Crystal record: BaSrLa4Zn2O10 (I422)

BaSrLa4Zn2O10 was built from BaLa2ZnO5 (I4/mcm) by replacing 50% of the Ba by Sr in an ordered pattern.

r2SCAN: meta-GGA DFT (our DFT code), gave the structure
HSE06: hybrid DFT (VASP), at the r2SCAN geometry
PBEsol: plane-wave DFT (our DFT code), relaxed for itself

Computing times, on virtual CPUs of a shared AMD EPYC server
Method | k-points | One run
r2SCAN (our DFT code) | 4×4×4 | 60 s on 1 CPU
PBEsol (our DFT code) | 4×4×4 | 32 s on 1 CPU
r2SCAN+D3(BJ)-ATM (our DFT code) | 4×4×4 | 70 s on 2 CPUs
TASK (VASP) | 4×4×4 | not given
HSEsol (VASP) | 2×2×2 | not given
HSE06 (VASP) | 2×2×2 | not given
HSE06+BSE (VASP) | 5×5×5 | not given
One run is the wall time to compute the 18-atom cell from scratch, at fixed geometry with those k-points, plus any analysis of its bands, orbitals and charges, which differs between methods. The time of a method with +BSE in its name includes its semilocal bands and screening, but not the run whose gap it borrows.

A static permittivity above about 25 can be sensitive to the pseudopotential for Ba. Programs then differ by 10 to 40%, and two that agree can share an error.

The crystal is tetragonal (I422). Its primitive cell in POSCAR format:
BaSrLa4Zn2O10
1.0
-3.4356 3.4356 5.751
3.4356 -3.4356 5.751
3.4356 3.4356 -5.751
O Zn Sr Ba La
10 2 1 1 4
Direct
0.9985 0.9985 0
0.5015 0.5015 0
0.0165 0.5074 0.7945
0.9926 0.4835 0.2055
0.5074 0.7129 0.4908
0.4835 0.278 0.4908
0.7129 0.222 0.2055
0.278 0.7871 0.7945
0.222 0.0165 0.5092
0.7871 0.9926 0.5092
0.75 0.25 0.5
0.25 0.75 0.5
0.25 0.25 0
0.75 0.75 0
0.674 0.174 0.8481
0.326 0.826 0.1519
0.174 0.326 0.5
0.826 0.674 0.5

Property | r2SCAN | HSE06 | PBEsol
Band gap (eV) | 3.64 | 4.74 | 3.10
Formation energy (eV/atom) | −3.057 | n/a | −2.862
Volume per atom (Å³) | 15.08 | n/a | 14.71
Mean static permittivity | 48.8 | n/a | 55.8
Bulk modulus (GPa) | n/a | n/a | 115
Harmonic-mean electron mass (m_e) | 0.912 | n/a | 0.852

In r2SCAN the gap is indirect; the valence edge is mainly O p; the conduction edge is mainly La d.

At 0 K, r2SCAN finds no imaginary vibration at the zone centre.